Ta3VSe10 (Pmm2)

This crystal was modelled from Ta3NbO10 (Pmm2; itself made from Ta2O5 by substitution) by replacing Nb by V, then replacing O by Se.

Structure relaxed by PBE in the program VASP.

Computing times, on virtual CPUs of a shared server
Method | k-points | One run
PBE (VASP) | 7×3×4 | 3.7 min on 16 CPUs
One run is the wall time to compute the 14-atom cell from scratch, at fixed geometry with those k-points, plus any analysis of its bands, orbitals and charges, which differs between methods.

A machine-learned potential finds that this structure, once disturbed, distorts and gains at least 75 meV per atom. The density of states is a broadened average over interpolated bands, and can be 20% or more from the value at the Fermi level itself. The spins were started parallel, and another order may lie lower.

The crystal is orthorhombic (Pmm2). Its primitive cell in extended XYZ format, in Å:
14
Lattice="4.8538 0 0 0 9.3954 0 0 0 7.9752" pbc="T T T"
Se 2.427 6.492 0.514
Se 2.427 2.903 0.514
Se 2.427 4.698 4.187
Se 2.427 0 3.488
Se 0 6.765 2.681
Se 0 4.698 6.678
Se 0 1.491 5.702
Se 0 2.631 2.681
Se 0 0 0.867
Se 0 7.904 5.702
V 0 4.698 4.129
Ta 0 6.994 7.885
Ta 0 2.401 7.885
Ta 0 0 3.503

Method | Formation energy (eV/atom) | Spin moment per atom (μB) | Volume per atom (Å³) | Density of states within 0.4 eV of E_F (states/eV per atom)
PBE | −0.336 | 0.06 | 25.98 | 0.54

It has no band gap in PBE, and the states at the Fermi level are mainly Se p and V d.